Relaxed structures: LaTh3Zn2

Films of LaTh3Zn2 with (110) faces were cut to different thicknesses. Each has the bulk's composition, and bare surfaces. Indices refer to the conventional cell of the ordered crystal (Fmm2). On the tetragonal axes of the simpler crystal in which La and Th aren't told apart, (110) is of the type {112}. The in-plane lattice was held at the bulk's, and all atoms relaxed.

The (110) surface of LaTh3Zn2 (Fmm2), 4.8 Å film, relaxed in r2SCAN:
12
Lattice="10.9918 0 0 0 6.1026 0 0 0 16.9566" pbc="T T F"
La 0.803 3.529 6.772
Th 8.164 4.895 7.146
Zn 10.714 0.498 7.189
Th 4.928 3.529 7.261
Zn 5.673 0.463 7.562
Th 2.693 0.494 8.345
Th 8.189 1.993 8.611
Zn 0.177 2.025 9.395
Th 10.424 5.061 9.695
Zn 5.218 1.99 9.767
Th 2.668 3.696 9.81
La 6.299 5.061 10.184

The (110) surface of LaTh3Zn2 (Fmm2), 4.8 Å film, relaxed in PBEsol:
12
Lattice="10.719 0 0 0 6.0002 0 0 0 16.9566" pbc="T T F"
La 0.833 3.508 6.842
Th 7.986 4.694 7.093
Zn 10.401 0.555 7.17
Th 4.741 3.449 7.294
Zn 5.57 0.443 7.495
Th 2.626 0.555 8.242
Th 7.985 1.891 8.715
Zn 0.211 2.003 9.462
Th 10.1 4.997 9.662
Zn 5.041 1.891 9.786
Th 2.627 3.753 9.863
La 6.192 4.938 10.114

The (110) surface of LaTh3Zn2 (Fmm2), 7.3 Å film, relaxed in r2SCAN:
18
Lattice="10.9918 0 0 0 6.1026 0 0 0 19.3737" pbc="T T F"
Th 8.103 5.148 6.714
La 0.926 3.441 7.12
Zn 5.496 0.505 7.295
Zn 10.879 0.452 7.319
Th 4.751 3.468 7.28
Th 8.244 2.146 8.047
Th 2.758 0.333 8.971
Zn 0.034 1.866 9.687
Zn 5.489 1.866 9.687
La 6.533 4.917 9.687
Th 10.052 4.917 9.687
Th 2.758 3.398 10.402
Th 8.244 1.585 11.327
Th 4.751 0.264 12.094
Zn 5.496 3.227 12.079
Zn 10.879 3.28 12.055
La 0.926 0.291 12.254
Th 8.103 4.686 12.66

The (110) surface of LaTh3Zn2 (Fmm2), 7.3 Å film, relaxed in PBEsol:
18
Lattice="10.719 0 0 0 6.0002 0 0 0 19.3737" pbc="T T F"
Th 7.924 5.004 6.723
La 0.931 3.401 7.15
Zn 10.624 0.448 7.308
Zn 5.367 0.523 7.275
Th 4.592 3.455 7.319
Th 8.038 2.077 8.059
Th 2.684 0.324 8.958
Zn 0.033 1.834 9.687
Zn 5.344 1.834 9.687
La 6.353 4.835 9.687
Th 9.781 4.835 9.687
Th 2.684 3.345 10.415
Th 8.038 1.592 11.314
Th 4.592 0.214 12.054
Zn 5.367 3.146 12.099
Zn 10.624 3.221 12.065
La 0.931 0.268 12.224
Th 7.924 4.665 12.651

The (110) surface of LaTh3Zn2 (Fmm2), 9.7 Å film, relaxed in r2SCAN:
24
Lattice="10.9918 0 0 0 6.1026 0 0 0 21.7909" pbc="T T F"
Th 8.173 5.067 6.691
La 0.906 3.479 7.116
Zn 5.589 0.484 7.31
Zn 10.837 0.454 7.303
Th 4.732 3.47 7.38
Th 8.197 2.148 8.082
Th 2.778 0.393 8.688
Zn 10.962 1.886 9.6
Th 9.919 4.9 9.684
Zn 5.512 1.906 9.787
La 6.571 4.955 9.829
Th 2.765 3.383 10.237
Th 8.261 1.593 11.554
La 1.075 0.021 11.961
Zn 0.017 3.07 12.004
Th 4.424 0.076 12.106
Zn 5.466 3.089 12.191
Th 8.274 4.583 13.103
Th 2.701 2.827 13.709
Th 10.228 1.505 14.411
Zn 0.093 4.491 14.481
Zn 5.341 4.521 14.488
La 6.402 1.497 14.675
Th 2.677 6.012 15.1

The (110) surface of LaTh3Zn2 (Fmm2), 9.7 Å film, relaxed in PBEsol:
24
Lattice="10.719 0 0 0 6.0002 0 0 0 21.7909" pbc="T T F"
Th 7.961 4.877 6.711
La 0.932 3.429 7.171
Zn 10.566 0.443 7.276
Zn 5.445 0.473 7.276
Th 4.589 3.434 7.419
Th 7.998 2.041 8.137
Th 2.698 0.372 8.694
Zn 10.704 1.833 9.622
Th 9.671 4.819 9.689
Zn 5.362 1.837 9.789
La 6.414 4.856 9.818
Th 2.692 3.307 10.284
Th 8.052 1.585 11.506
La 1.055 0.036 11.973
Zn 0.003 3.055 12.002
Th 4.312 0.073 12.102
Zn 5.345 3.059 12.169
Th 8.057 4.52 13.097
Th 2.639 2.851 13.654
Th 9.949 1.458 14.371
Zn 0.085 4.419 14.515
Zn 5.206 4.449 14.514
La 6.291 1.462 14.62
Th 2.602 0.015 15.08
